Crystal record: Pb4PBiO (I4mm)

This crystal was modelled from Ba4PBiO (I4mm) by replacing Ba by Pb.

Method
Our DFT code relaxed the cell in r2SCAN, with our DFT code's soft PAW datasets, plane waves to 500 eV, Gaussian smearing of 0.1 eV. A copy was also relaxed with the hybrid HSE06 (our DFT code) and PBEsol (our DFT code).

Computing times, on virtual CPUs of a shared AMD EPYC server
Method | k-points | One run
r2SCAN (our DFT code) | 8×8×8 | 2.2 min on 1 CPU
PBEsol (our DFT code) | 8×8×8 | 49 s on 1 CPU
LAK (VASP) | 8×8×8 | not given
HLE17 (VASP) | 8×8×8 | not given
HSE06 (our DFT code) | 8×8×8 | 66 s on 12 CPUs
One run is the wall time to compute the 7-atom cell from scratch, at fixed geometry with those k-points, plus any analysis of its bands, orbitals and charges, which differs between methods.

A machine-learned potential finds that this structure, once disturbed, distorts and gains at least 35 meV per atom. The formation energy's elemental references include orthorhombic P. HSE06 tends to make a metal's bands too wide and its moments too large, so a GGA is often nearer to measurement. The density of states is a broadened average over interpolated bands, and can be 20% or more from the value at the Fermi level itself.

Structure
The crystal is tetragonal (I4mm). Its primitive cell in extended XYZ format, in Å:
7
Lattice="4.8103 0 0 0 0 -4.8103 2.4051 8.4264 2.4051" pbc="T T T"
O 2.405 6.103 -2.405
P 4.81 7.962 0
Pb 2.405 8.387 -2.405
Pb 2.405 2.291 -2.405
Pb 4.81 5.647 -2.405
Pb 2.405 5.647 0
Bi 4.81 3.322 0

Properties
Property | Method and value
Formation energy (eV/atom) | r2SCAN gives −0.193, HSE06 gives −0.093, PBEsol gives −0.147
Volume per atom (Å³) | r2SCAN gives 27.85, HSE06 gives 27.64, PBEsol gives 26.84
Density of states at E_F (states/eV per atom) | r2SCAN gives 0.14, HSE06 gives 0.12, PBEsol gives 0.21
Highest phonon at Γ (cm⁻¹) | r2SCAN gives 326, HSE06 gives 325, PBEsol gives 301

It has no band gap in r2SCAN. It has none in HSE06 either. The machine-learned potential SevenNet-l3i5 has no result, as it relaxes the crystal to another structure.

Stability
At 0 K, r2SCAN finds it unstable, with imaginary vibration at the zone centre (down to 99i cm⁻¹).